Monoclinic Mn2PtCu8 from first principles

Mn2PtCu8 was derived from Co2PtNi8 (C2/m) by replacing Ni by Cu, then replacing Co by Mn.

Structure relaxed by r2SCAN in the program VASP. Relaxed separately: PBEsol (VASP) and the machine-learned potential PET-OMat-S.

Computing times, on virtual CPUs of a shared Intel Xeon server
Method | k-points | One run
r2SCAN (VASP) | 9×6×9 | not given
PBEsol (VASP) | 9×6×9 | not given
TM (VASP) | 9×6×9 | not given
PET-OMat-S | n/a | under 1 s on 1 CPU
PBEsol+DMFT (w2dynamics) | 10×6×10 | 8.5 min on 16 CPUs
One run is the wall time to compute the 11-atom cell from scratch, at fixed geometry with those k-points, plus any analysis of its bands, orbitals and charges, which differs between methods. DMFT's k-points and times are for primitive cells, which can have fewer atoms, and one run covers its bands and all the iterations of its loop.

r2SCAN tends to overstate a metal's moments. The formation energy's elemental references include antiferromagnetic fcc Mn. The density of states is a broadened average over interpolated bands, and can be 20% or more from the value at the Fermi level itself. Bulk Mn2PtCu8 was computed with parallel spins. At its relaxed geometry under PBEsol, one antiparallel start ends about 110 meV per magnetic atom lower, so the moment, gap and stability given are not the ground state's.

Formation energy (eV/atom): r2SCAN gives −0.060, PBEsol gives 0.052, PET-OMat-S gives 0.010
Spin moment per atom (μB): r2SCAN gives 0.76, PBEsol gives 0.69
Volume per atom (Å³): r2SCAN gives 12.52, PBEsol gives 12.14, PET-OMat-S gives 12.65
Bulk modulus (GPa): PET-OMat-S gives 135
Density of states within 0.4 eV of E_F (states/eV per atom): r2SCAN gives 0.37, PBEsol gives 0.50

It has no band gap in r2SCAN, and the states at the Fermi level are mainly Cu d and Mn d. Dynamical mean-field theory (PBEsol+DMFT in w2dynamics; U = 6 eV and J = 0.76 eV on Mn d) describes the paramagnet at 600 K. Such results depend on U and J. The paramagnet is a metal whose carriers scatter strongly off the large moments of Mn, so no mass enhancement is given. It has unscreened d moments of up to 3.6 μB.

At 0 K, PET-OMat-S finds no imaginary vibration in a supercell of 22 atoms.

The crystal is monoclinic, C2/m (No. 12), with a = 13.179 Å, b = 3.719 Å, c = 5.852 Å, β = 106.2°. Its sites are Mn 4i (0.2763, 0, 0.355); Cu 4i (0.0898, 0, 0.456), 4i (0.8197, 0, 0.096), 4i (0.6394, 0, 0.180), 4i (0.4590, 0, 0.278); Pt 2a (0, 0, 0).